Relaxed structures: ZnTeMoO6

In ZnTeMoO6, one Mo atom in 4 was replaced by V, Ta or W. All runs used one cell of 36 atoms, in which the atoms and the lattice relaxed.

ZnTeMoO6 (P21212), relaxed in r2SCAN+D3(BJ):
{"group": "P2_12_12", "cell": {"a": 5.019, "b": 5.246, "c": 8.836}, "sites": [["Mo", "2b", 0, 0.5, 0.6896], ["O", "4c", 0.1524, 0.285, 0.573], ["O", "4c", 0.2235, 0.6741, 0.1067], ["O", "4c", 0.2367, 0.1771, 0.2068], ["Te", "2b", 0, 0.5, 0.2468], ["Zn", "2a", 0, 0, 0.024]]}

V substituting for Mo in ZnTeMoO6 (P21212), 1 in 4, spin-polarized, relaxed in r2SCAN+D3(BJ):
36
Lattice="-5.0049 5.196 0 -4.999 -5.1906 0 5.0019 -0.0027 8.8128" pbc="T T T"
Zn -4.973 -0.005 0.206
Zn -0.029 0.007 0.206
O -6.116 1.685 0.915
O -3.89 3.514 0.915
O -3.884 -1.684 0.96
O -1.118 1.687 0.96
O -3.801 -4.269 1.842
O -6.2 -0.919 1.842
O -1.183 -0.927 1.812
O -3.819 0.929 1.812
Te -5 -2.594 2.217
Te -5.003 2.599 2.162
Mo -2.501 0.001 2.732
Mo -7.503 0.004 2.776
O -3.265 -1.122 3.762
O -6.718 1.129 3.799
O -1.737 1.125 3.762
O -3.289 4.07 3.799
O -0.816 -1.463 5.073
O -4.186 1.466 5.073
O 0.752 1.525 5.055
O -0.755 3.668 5.055
V -0.001 2.597 6.014
Mo 0.001 -2.597 6.072
Te 2.501 -0.001 6.609
Te -2.501 0.001 6.688
O -3.657 -1.624 6.888
O -1.344 1.627 6.888
O -1.277 -3.54 7.001
O 1.28 -1.654 7.001
O -1.375 -0.923 7.891
O -3.627 0.926 7.891
O 1.41 0.918 7.878
O -1.413 4.275 7.878
Zn -2.515 -2.613 8.598
Zn -2.487 2.616 8.598

V substituting for Mo in ZnTeMoO6 (P21212), 1 in 4, spin-polarized, relaxed in r2SCAN+rVV10:
36
Lattice="-5.0053 5.1917 0 -4.9981 -5.185 0 5.0017 -0.0034 8.7883" pbc="T T T"
Zn -4.974 -0.004 0.202
Zn -0.027 0.007 0.202
O -6.118 1.681 0.917
O -3.889 3.514 0.917
O -3.882 -1.679 0.962
O -1.119 1.682 0.962
O -3.8 -4.264 1.837
O -6.2 -0.918 1.837
O -1.183 -0.927 1.807
O -3.819 0.93 1.807
Te -5 -2.591 2.22
Te -5.003 2.598 2.165
Mo -2.501 0.002 2.726
Mo -7.503 0.005 2.77
O -3.265 -1.123 3.758
O -6.717 1.131 3.795
O -1.737 1.126 3.758
O -3.29 4.064 3.795
O 0.752 1.522 5.032
O -0.756 3.667 5.032
O -0.816 -1.459 5.053
O -4.186 1.463 5.053
V -0.002 2.594 5.992
Mo 0.002 -2.594 6.053
Te 2.501 -0.002 6.583
Te -2.501 0.002 6.659
O -3.66 -1.621 6.868
O -1.342 1.625 6.868
O -1.276 -3.537 6.983
O 1.28 -1.652 6.983
O -1.375 -0.925 7.865
O -3.626 0.928 7.865
O 1.409 0.92 7.853
O -1.413 4.269 7.853
Zn -2.514 -2.611 8.579
Zn -2.488 2.614 8.579

Ta substituting for Mo in ZnTeMoO6 (P21212), 1 in 4, spin-polarized, relaxed in r2SCAN+D3(BJ):
36
Lattice="-4.9238 5.1006 0 -5.0999 -5.2684 0 5.0119 0.0839 8.8575" pbc="T T T"
Zn -5.005 -0.069 0.159
Zn -0.007 -0.015 0.159
O -6.163 -3.598 0.898
O -3.948 -1.754 0.898
O -6.069 1.584 0.959
O -3.866 3.433 0.959
O -3.863 -4.325 1.799
O -6.249 -1.027 1.799
O -1.249 -0.945 1.834
O -3.762 0.861 1.834
Te -5.056 -2.676 2.144
Te -4.968 2.508 2.203
Mo -7.518 -0.126 2.79
Mo -2.506 -0.042 2.832
O -3.323 -1.165 3.833
O -6.715 1.003 3.79
O -1.689 1.082 3.833
O -3.221 4.014 3.79
O -0.823 -1.502 5.022
O -4.188 1.418 5.022
O 0.953 1.372 5.216
O -0.865 3.812 5.216
Mo -0.044 -2.592 6.072
Ta 0.044 2.592 6.237
Te 2.506 0.042 6.587
Te -2.506 -0.042 6.689
O -1.395 -3.603 6.897
O 1.307 -1.581 6.897
O -3.698 -1.668 7.121
O -1.314 1.584 7.121
O -1.343 -0.996 7.879
O -3.669 0.912 7.879
O 1.416 0.949 7.889
O -1.328 4.236 7.889
Zn -2.561 -2.636 8.644
Zn -2.451 2.552 8.644

Ta substituting for Mo in ZnTeMoO6 (P21212), 1 in 4, spin-polarized, relaxed in rVV10:
36
Lattice="-5.0224 5.219 0 -5.1707 -5.3605 0 5.0965 0.0707 8.9344" pbc="T T T"
Zn -5.084 -0.061 0.156
Zn -0.013 -0.01 0.156
O -6.26 -3.667 0.928
O -4.007 -1.765 0.928
O -6.176 1.62 0.965
O -3.943 3.529 0.965
O -3.895 -4.396 1.854
O -6.372 -1.035 1.854
O -1.282 -0.964 1.866
O -3.815 0.894 1.866
Te -5.134 -2.716 2.202
Te -5.059 2.574 2.236
Mo -7.645 -0.106 2.849
Mo -2.548 -0.035 2.864
O -3.384 -1.169 3.881
O -6.81 1.034 3.858
O -1.712 1.099 3.881
O -3.309 4.114 3.858
O -0.846 -1.535 5.062
O -4.25 1.464 5.062
O 0.922 1.436 5.164
O -0.848 3.853 5.164
Mo -0.037 -2.645 6.116
Ta 0.037 2.645 6.244
Te 2.548 0.035 6.623
Te -2.548 -0.035 6.728
O -1.377 -3.653 6.982
O 1.303 -1.637 6.982
O -3.746 -1.703 7.142
O -1.35 1.633 7.142
O 1.425 0.979 7.934
O -1.351 4.31 7.934
O -1.369 -1.001 7.957
O -3.727 0.931 7.957
Zn -2.588 -2.672 8.73
Zn -2.508 2.601 8.73

Ta substituting for Mo in ZnTeMoO6 (P21212), 1 in 4, spin-polarized, relaxed in r2SCAN+rVV10:
36
Lattice="-4.92 5.0925 0 -5.1015 -5.2654 0 5.0108 0.0864 8.8309" pbc="T T T"
Zn -5.004 -0.072 0.155
Zn -0.007 -0.015 0.155
O -6.164 -3.6 0.9
O -3.948 -1.752 0.9
O -6.068 1.577 0.96
O -3.863 3.429 0.96
O -3.862 -4.322 1.793
O -6.25 -1.03 1.793
O -1.251 -0.945 1.83
O -3.759 0.858 1.83
Te -5.056 -2.676 2.146
Te -4.965 2.503 2.205
Mo -7.516 -0.13 2.787
Mo -2.505 -0.043 2.83
O -3.324 -1.168 3.832
O -6.711 1.001 3.787
O -1.687 1.082 3.832
O -3.219 4.005 3.787
O -0.823 -1.497 5.001
O -4.188 1.411 5.001
O 0.957 1.366 5.194
O -0.867 3.813 5.194
Mo -0.045 -2.589 6.053
Ta 0.045 2.589 6.214
Te 2.505 0.043 6.555
Te -2.505 -0.043 6.659
O -1.398 -3.6 6.875
O 1.308 -1.579 6.875
O -3.699 -1.667 7.098
O -1.312 1.58 7.098
O -1.341 -1 7.849
O -3.669 0.913 7.849
O 1.414 0.951 7.861
O -1.324 4.228 7.861
Zn -2.563 -2.637 8.62
Zn -2.448 2.55 8.62

W substituting for Mo in ZnTeMoO6 (P21212), 1 in 4, relaxed in r2SCAN+D3(BJ):
36
Lattice="-5.0125 5.2354 0 -5.0319 -5.2539 0 5.0222 0.0092 8.8275" pbc="T T T"
Zn -5.02 -0.011 0.211
Zn -0.002 0.002 0.211
O -3.908 -1.715 0.945
O -6.138 1.7 0.938
O -1.114 1.706 0.945
O -3.897 3.526 0.938
O -3.835 -4.319 1.824
O -6.219 -0.944 1.824
O -1.192 -0.931 1.821
O -3.83 0.921 1.821
Te -5.027 -2.632 2.186
Te -5.017 2.613 2.177
Mo -7.533 -0.014 2.749
Mo -2.511 -0.005 2.743
O -3.275 -1.134 3.773
O -6.759 1.113 3.774
O -1.747 1.124 3.773
O -3.275 4.114 3.774
O -0.771 -1.497 5.06
O -4.251 1.488 5.06
O 0.777 1.491 5.053
O -0.768 3.754 5.053
Mo -0.005 -2.622 6.092
W 0.005 2.622 6.104
Te -2.511 -0.005 6.647
Te 2.511 0.005 6.634
O -1.329 -3.557 7.002
O -3.698 -1.697 7.003
O 1.319 -1.688 7.002
O -1.324 1.687 7.003
O -1.388 -0.916 7.884
O -3.634 0.907 7.884
O 1.384 0.923 7.873
O -1.374 4.322 7.873
Zn -2.507 -2.627 8.621
Zn -2.515 2.618 8.621

W substituting for Mo in ZnTeMoO6 (P21212), 1 in 4, relaxed in rVV10:
36
Lattice="-5.0858 5.3229 0 -5.1075 -5.3436 0 5.0966 0.0103 8.9265" pbc="T T T"
Zn -5.094 -0.012 0.197
Zn -0.002 0.002 0.197
O -3.97 -1.731 0.96
O -6.224 1.714 0.953
O -1.126 1.721 0.96
O -3.958 3.598 0.953
O -3.87 -4.393 1.868
O -6.334 -0.961 1.868
O -1.233 -0.946 1.865
O -3.864 0.936 1.865
Te -5.102 -2.677 2.231
Te -5.091 2.656 2.222
Mo -7.645 -0.016 2.813
Mo -2.548 -0.005 2.808
O -3.344 -1.145 3.847
O -6.84 1.122 3.847
O -1.753 1.135 3.847
O -3.343 4.191 3.847
O -0.802 -1.53 5.086
O -4.295 1.52 5.086
O 0.808 1.523 5.077
O -0.798 3.81 5.077
Mo -0.005 -2.667 6.128
W 0.005 2.667 6.139
Te -2.548 -0.005 6.701
Te 2.548 0.005 6.687
O -1.327 -3.616 7.057
O -3.773 -1.726 7.059
O 1.317 -1.717 7.057
O -1.323 1.715 7.059
O -1.412 -0.946 7.968
O -3.685 0.935 7.968
O 1.408 0.952 7.956
O -1.397 4.381 7.956
Zn -2.545 -2.672 8.734
Zn -2.552 2.661 8.734

W substituting for Mo in ZnTeMoO6 (P21212), 1 in 4, relaxed in r2SCAN+rVV10:
36
Lattice="-5.0119 5.2303 0 -5.0321 -5.2495 0 5.022 0.0096 8.803" pbc="T T T"
Zn -5.02 -0.012 0.207
Zn -0.002 0.002 0.207
O -3.907 -1.712 0.947
O -6.139 1.696 0.939
O -1.115 1.702 0.947
O -3.895 3.525 0.939
O -3.835 -4.316 1.819
O -6.219 -0.943 1.819
O -1.193 -0.93 1.816
O -3.829 0.92 1.816
Te -5.027 -2.63 2.188
Te -5.017 2.61 2.179
Mo -7.533 -0.014 2.745
Mo -2.511 -0.005 2.739
O -3.275 -1.135 3.77
O -6.759 1.114 3.771
O -1.747 1.126 3.77
O -3.274 4.107 3.771
O -0.771 -1.493 5.039
O -4.251 1.484 5.039
O 0.777 1.487 5.032
O -0.767 3.753 5.032
Mo -0.005 -2.62 6.072
W 0.005 2.62 6.085
Te -2.511 -0.005 6.619
Te 2.511 0.005 6.607
O -1.329 -3.554 6.982
O -3.698 -1.695 6.983
O 1.319 -1.686 6.982
O -1.324 1.686 6.983
O 1.382 0.924 7.846
O -1.372 4.316 7.846
O -1.387 -0.918 7.857
O -3.635 0.908 7.857
Zn -2.507 -2.625 8.6
Zn -2.515 2.615 8.6
